MnBi2S2Te2 (R3m)

The starting structure is that of MnBi2Te4 (R-3m), with 1/2 of the Te replaced by S in one ordered arrangement.

Structure relaxed by rev-vdW-DF2 in the program VASP.

Computing times, on virtual CPUs of a shared server
Method | k-points | One run
rev-vdW-DF2 (VASP) | 7×7×7 | 3.3 min on 16 CPUs
One run is the wall time to compute the 7-atom cell from scratch, at fixed geometry with those k-points, plus any analysis of its bands, orbitals and charges, which differs between methods.

Spin-orbit coupling is left out of the properties listed below, though the crystal holds Bi and Te. The formation energy's elemental references include antiferromagnetic fcc Mn and the S8 molecule. The spins were started parallel, and another order may lie lower.

data_MnBi2S2Te2
_symmetry_space_group_name_H-M 'R3m'
_symmetry_Int_Tables_number 160
_cell_length_a 4.115
_cell_length_b 4.115
_cell_length_c 38.796
_cell_angle_alpha 90
_cell_angle_beta 90
_cell_angle_gamma 120
loop_
_atom_site_label
_atom_site_fract_x
_atom_site_fract_y
_atom_site_fract_z
S1 0 0 0.8697
S2 0 0 0.7019
Mn1 0 0 0.0063
Te1 0 0 0.1337
Te2 0 0 0.2958
Bi1 0 0 0.4195
Bi2 0 0 0.5731

Mn has 3 S at 2.63 and 3 Te at 2.92 Å; Bi has 3 S at 2.77 to 3.09 and 3 Te at 3.01 to 3.22 Å.

Property | rev-vdW-DF2
Band gap (eV) | 0.64
Formation energy (eV/atom) | −0.292
Spin moment per atom (μB) | 0.71
Volume per atom (Å³) | 27.10

In rev-vdW-DF2 the valence edge is mainly Te p, Mn d and S p; the conduction edge is mainly Mn d.